Relaxed structures: BiSbSe2Te

In a sheet of BiSbSe2Te, every Sb atom was replaced by Sc, Ga, As or In. Each began in the structure of BiSbSe2Te, and the atoms and the in-plane lattice relaxed within its symmetry.

A sheet of BiScSe2Te, relaxed in PBEsol (GPAW):
10
Lattice="0 4.0527 0 -7.1144 0 0 0 0 20.1978" pbc="T T F"
Se -0.927 2.026 6.622
Se -4.899 0 6.818
Bi -2.331 0 7.977
Sc -5.889 2.026 8.177
Te 0 0 10.099
Te -3.557 2.026 10.099
Sc -1.225 2.026 12.02
Bi -4.783 0 12.221
Se -2.215 0 13.38
Se -6.187 2.026 13.576

A sheet of BiGaSe2Te, unstable to distortion according to a learned potential, relaxed in PBEsol (GPAW):
10
Lattice="0 3.9574 0 -7.0393 0 0 0 0 20.0471" pbc="T T F"
Se -0.825 1.979 6.539
Se -4.892 0 6.745
Bi -2.273 0 7.923
Ga -5.814 1.979 8.048
Te 0 0 10.024
Te -3.52 1.979 10.024
Ga -1.225 1.979 11.999
Bi -4.766 0 12.124
Se -2.148 0 13.302
Se -6.215 1.979 13.508

A sheet of BiAsSe2Te, unstable to distortion according to a learned potential, relaxed in PBEsol (GPAW):
10
Lattice="0 4.0116 0 -7.0265 0 0 0 0 19.9989" pbc="T T F"
Se -0.872 2.006 6.477
Se -4.925 0 6.635
Bi -2.318 0 7.917
As -5.883 2.006 8.056
Te 0 0 9.999
Te -3.513 2.006 9.999
As -1.144 2.006 11.943
Bi -4.709 0 12.082
Se -2.102 0 13.364
Se -6.155 2.006 13.522

A sheet of BiInSe2Te, relaxed in PBEsol (GPAW):
10
Lattice="0 4.0842 0 -7.1293 0 0 0 0 20.2641" pbc="T T F"
Se -1.036 2.042 6.576
Se -4.862 0 6.692
Bi -2.352 0 8.025
In -5.917 2.042 8.087
Te 0 0 10.132
Te -3.565 2.042 10.132
Bi -4.777 0 12.239
In -1.212 2.042 12.177
Se -2.267 0 13.572
Se -6.093 2.042 13.689

A sheet of BiGaSe2Te, held on the lattice of BiSbSe2Te, relaxed in PBEsol (GPAW):
10
Lattice="0 4.13 0 -7.1702 0 0 0 0 20.2593" pbc="T T F"
Se -0.858 2.065 6.773
Se -5.001 0 6.969
Bi -2.322 0 8.095
Ga -5.942 2.065 8.211
Te 0 0 10.13
Te -3.585 2.065 10.13
Ga -1.229 2.065 12.049
Bi -4.848 0 12.164
Se -2.169 0 13.29
Se -6.313 2.065 13.487
